Relaxed structures: ZnTe

A uniaxial stress strained ZnTe along [0001]. Positive strain is tensile. The atoms and the rest of the lattice relaxed, so that the only stress is the imposed one.

ZnTe (P63mc), -2% uniaxial strain along [0001], relaxed in PBEsol (Quantum ESPRESSO) (doubtful):
{"group": "P6_3mc", "cell": {"a": 4.299, "c": 6.903}, "sites": [["Te", "2b", "1/3", "2/3", 0.3765], ["Zn", "2b", "1/3", "2/3", 0.9985]]}

ZnTe (P63mc), -3% uniaxial strain along [0001], relaxed in PBEsol (Quantum ESPRESSO) (doubtful):
{"group": "P6_3mc", "cell": {"a": 4.31, "c": 6.832}, "sites": [["Te", "2b", "1/3", "2/3", 0.3777], ["Zn", "2b", "1/3", "2/3", 0.9973]]}

ZnTe (P63mc), -3% uniaxial strain along [0001], other dimensions held, relaxed in PBEsol (Quantum ESPRESSO) (doubtful):
{"group": "P6_3mc", "cell": {"a": 4.278, "c": 6.832}, "sites": [["Te", "2b", "1/3", "2/3", 0.3771], ["Zn", "2b", "1/3", "2/3", 0.9979]]}
